Relaxed structures: Ti3TaGe2Si6

One point defect at a time was put into Ti3TaGe2Si6: Ti vacancy (next to 4 Ge and 6 Si); Ta-on-Ti antisite (next to 4 Ge and 6 Si). The perfect cell has 48 atoms. Its lattice was held, and the atoms relaxed.

Ti3TaGe2Si6 (C222), relaxed in r2SCAN:
{"group": "C222", "cell": {"a": 8.36, "b": 8.606, "c": 4.843}, "sites": [["Ge", "4f", 0.1642, 0.5, 0.5], ["Si", "4e", 0.1607, 0, 0], ["Si", "8l", 0.0904, 0.2486, 0.2406], ["Ta", "2d", 0, 0, 0.5], ["Ti", "2b", 0, 0.5, 0], ["Ti", "4k", 0.25, 0.25, 0.7503]]}

Ti3TaGe2Si6 (C222), relaxed in PBEsol:
{"group": "C222", "cell": {"a": 8.298, "b": 8.587, "c": 4.823}, "sites": [["Ge", "4f", 0.1645, 0.5, 0.5], ["Si", "4e", 0.1626, 0, 0], ["Si", "8l", 0.0889, 0.249, 0.2408], ["Ta", "2d", 0, 0, 0.5], ["Ti", "2b", 0, 0.5, 0], ["Ti", "4k", 0.25, 0.25, 0.7502]]}

Ti3TaGe2Si6 (C222), relaxed in r2SCAN+D3(BJ)-ATM+SOC:
{"group": "C222", "cell": {"a": 8.317, "b": 8.577, "c": 4.824}, "sites": [["Ge", "4f", 0.1642, 0.5, 0.5], ["Si", "4e", 0.1611, 0, 0], ["Si", "8l", 0.09, 0.2488, 0.2406], ["Ta", "2d", 0, 0, 0.5], ["Ti", "2b", 0, 0.5, 0], ["Ti", "4k", 0.25, 0.25, 0.7502]]}

A neutral Ti vacancy (next to 4 Ge and 6 Si) in Ti3TaGe2Si6 (C222), 48-atom cell, relaxed in r2SCAN:
{"group": "F222", "cell": {"a": 9.685, "b": 16.72, "c": 17.213}, "sites": [["Ge", "8f", 0, 0.0826, 0.5], ["Ge", "8f", 0, 0.0826, 0], ["Ge", "16k", 0.0048, 0.1686, 0.2508], ["Si", "8i", 0.25, 0.0777, 0.25], ["Si", "8i", 0.25, 0.081, 0.75], ["Si", "16k", 0.1289, 0.2046, 0.6243], ["Si", "16k", 0.1299, 0.0469, 0.1261], ["Si", "16k", 0.1308, 0.0455, 0.6265], ["Si", "16k", 0.1387, 0.2091, 0.1262], ["Si", "16k", 0.2484, 0.1704, 0.9993], ["Ta", "8f", 0, 0.2498, 0], ["Ta", "8g", 0, 0, 0.2496], ["Ti", "4d", 0.25, 0.25, 0.75], ["Ti", "8e", 0.2493, 0, 0], ["Ti", "16k", 0.1222, 0.1268, 0.8738], ["Ti", "16k", 0.1244, 0.123, 0.3764]]}

A neutral Ti vacancy (next to 4 Ge and 6 Si) in Ti3TaGe2Si6 (C222), 48-atom cell, relaxed in PBEsol:
{"group": "F222", "cell": {"a": 9.645, "b": 16.596, "c": 17.173}, "sites": [["Ge", "8f", 0, 0.0827, 0.5], ["Ge", "8f", 0, 0.0827, 0], ["Ge", "16k", 0.0043, 0.1683, 0.2509], ["Si", "8i", 0.25, 0.0794, 0.25], ["Si", "8i", 0.25, 0.0818, 0.75], ["Si", "16k", 0.1288, 0.2054, 0.6244], ["Si", "16k", 0.1298, 0.046, 0.1259], ["Si", "16k", 0.1306, 0.0447, 0.6263], ["Si", "16k", 0.1381, 0.2095, 0.1268], ["Si", "16k", 0.2482, 0.1695, 0.9995], ["Ta", "8f", 0, 0.2498, 0], ["Ta", "8g", 0, 0, 0.2496], ["Ti", "4d", 0.25, 0.25, 0.75], ["Ti", "8e", 0.2493, 0, 0], ["Ti", "16k", 0.1221, 0.1266, 0.8738], ["Ti", "16k", 0.1243, 0.1232, 0.3764]]}

A neutral Ti vacancy (next to 4 Ge and 6 Si) in Ti3TaGe2Si6 (C222), 48-atom cell, relaxed in r2SCAN+D3(BJ)-ATM+SOC:
{"group": "F222", "cell": {"a": 9.647, "b": 16.634, "c": 17.155}, "sites": [["Ge", "8f", 0, 0.0825, 0], ["Ge", "8f", 0, 0.0825, 0.5], ["Ge", "16k", 0.0049, 0.1687, 0.2509], ["Si", "8i", 0.25, 0.0781, 0.25], ["Si", "8i", 0.25, 0.0812, 0.75], ["Si", "16k", 0.1289, 0.2047, 0.6243], ["Si", "16k", 0.13, 0.0467, 0.126], ["Si", "16k", 0.1308, 0.0453, 0.6265], ["Si", "16k", 0.1387, 0.2092, 0.1264], ["Si", "16k", 0.2483, 0.1702, 0.9994], ["Ta", "8f", 0, 0.2498, 0], ["Ta", "8g", 0, 0, 0.2496], ["Ti", "4d", 0.25, 0.25, 0.75], ["Ti", "8e", 0.2493, 0, 0], ["Ti", "16k", 0.1221, 0.1268, 0.8737], ["Ti", "16k", 0.1244, 0.123, 0.3764]]}

A neutral Ta-on-Ti antisite (next to 4 Ge and 6 Si) in Ti3TaGe2Si6 (C222), 48-atom cell, relaxed in r2SCAN:
{"group": "F222", "cell": {"a": 9.685, "b": 16.72, "c": 17.213}, "sites": [["Ge", "8f", 0, 0.0816, 0], ["Ge", "8f", 0, 0.0818, 0.5], ["Ge", "16k", 0.0021, 0.1678, 0.7496], ["Si", "8i", 0.25, 0.0799, 0.25], ["Si", "8i", 0.25, 0.08, 0.75], ["Si", "16k", 0.1275, 0.2025, 0.1237], ["Si", "16k", 0.1294, 0.0453, 0.1256], ["Si", "16k", 0.1297, 0.0455, 0.6254], ["Si", "16k", 0.1299, 0.2047, 0.6243], ["Si", "16k", 0.2498, 0.1699, 0.4999], ["Ta", "4c", 0.25, 0.25, 0.25], ["Ta", "8f", 0, 0.2499, 0.5], ["Ta", "8g", 0, 0, 0.2503], ["Ti", "4d", 0.25, 0.25, 0.75], ["Ti", "8e", 0.25, 0, 0], ["Ti", "16k", 0.1255, 0.1249, 0.875], ["Ti", "16k", 0.1256, 0.1251, 0.3749]]}

A neutral Ta-on-Ti antisite (next to 4 Ge and 6 Si) in Ti3TaGe2Si6 (C222), 48-atom cell, relaxed in PBEsol:
{"group": "F222", "cell": {"a": 9.645, "b": 16.596, "c": 17.173}, "sites": [["Ge", "8f", 0, 0.0819, 0], ["Ge", "8f", 0, 0.082, 0.5], ["Ge", "16k", 0.0022, 0.1675, 0.7496], ["Si", "8i", 0.25, 0.0806, 0.25], ["Si", "8i", 0.25, 0.081, 0.75], ["Si", "16k", 0.1274, 0.2033, 0.1237], ["Si", "16k", 0.1293, 0.0445, 0.1254], ["Si", "16k", 0.1296, 0.0446, 0.6252], ["Si", "16k", 0.1298, 0.2055, 0.6245], ["Si", "16k", 0.2498, 0.1689, 0.5], ["Ta", "4c", 0.25, 0.25, 0.25], ["Ta", "8f", 0, 0.2498, 0.5], ["Ta", "8g", 0, 0, 0.2503], ["Ti", "4d", 0.25, 0.25, 0.75], ["Ti", "8e", 0.25, 0, 0], ["Ti", "16k", 0.1254, 0.1249, 0.875], ["Ti", "16k", 0.1256, 0.1251, 0.3749]]}

A neutral Ta-on-Ti antisite (next to 4 Ge and 6 Si) in Ti3TaGe2Si6 (C222), 48-atom cell, relaxed in r2SCAN+D3(BJ)-ATM+SOC:
{"group": "F222", "cell": {"a": 9.647, "b": 16.634, "c": 17.155}, "sites": [["Ge", "8f", 0, 0.0817, 0], ["Ge", "8f", 0, 0.0818, 0.5], ["Ge", "16k", 0.0022, 0.1677, 0.7496], ["Si", "8i", 0.25, 0.08, 0.25], ["Si", "8i", 0.25, 0.0802, 0.75], ["Si", "16k", 0.1275, 0.2026, 0.1237], ["Si", "16k", 0.1294, 0.0451, 0.1256], ["Si", "16k", 0.1296, 0.0453, 0.6254], ["Si", "16k", 0.1299, 0.2049, 0.6243], ["Si", "16k", 0.2498, 0.1696, 0.5], ["Ta", "4c", 0.25, 0.25, 0.25], ["Ta", "8f", 0, 0.2499, 0.5], ["Ta", "8g", 0, 0, 0.2503], ["Ti", "4d", 0.25, 0.25, 0.75], ["Ti", "8e", 0.25, 0, 0], ["Ti", "16k", 0.1254, 0.1249, 0.875], ["Ti", "16k", 0.1256, 0.1251, 0.3749]]}
